Relaxed structures: InVO3

A uniaxial stress strained InVO3 along [0001]. Positive strain is tensile. Indices refer to the conventional cell of the ordered crystal (R3c). The atoms and the rest of the lattice relaxed, so that the only stress is the imposed one.

InVO3 (R3c), -1.2% uniaxial strain along [0001], spin-polarized, relaxed in PBEsol (Quantum ESPRESSO):
{"group": "R3c", "cell": {"a": 5.308, "c": 13.478}, "sites": [["In", "6a", 0, 0, 0.3695], ["O", "18b", 0.0128, 0.3915, 0.41], ["V", "6a", 0, 0, 0.1505]]}

InVO3 (R3c), -2.4% uniaxial strain along [0001], spin-polarized, relaxed in PBEsol (Quantum ESPRESSO):
{"group": "R3c", "cell": {"a": 5.326, "c": 13.314}, "sites": [["In", "6a", 0, 0, 0.1287], ["O", "18b", 0.0584, 0.346, 0.9238], ["V", "6a", 0, 0, 0.3499]]}

InVO3 (R3c), -3.6% uniaxial strain along [0001], spin-polarized, relaxed in PBEsol (Quantum ESPRESSO):
{"group": "R3c", "cell": {"a": 5.344, "c": 13.15}, "sites": [["In", "6a", 0, 0, 0.1268], ["O", "18b", 0.0587, 0.3458, 0.9243], ["V", "6a", 0, 0, 0.3503]]}

InVO3 (R3c), -3.6% uniaxial strain along [0001], other dimensions held, spin-polarized, relaxed in PBEsol (Quantum ESPRESSO):
{"group": "R3c", "cell": {"a": 5.29, "c": 13.15}, "sites": [["In", "6a", 0, 0, 0.1269], ["O", "18b", 0.0593, 0.3455, 0.9243], ["V", "6a", 0, 0, 0.3501]]}
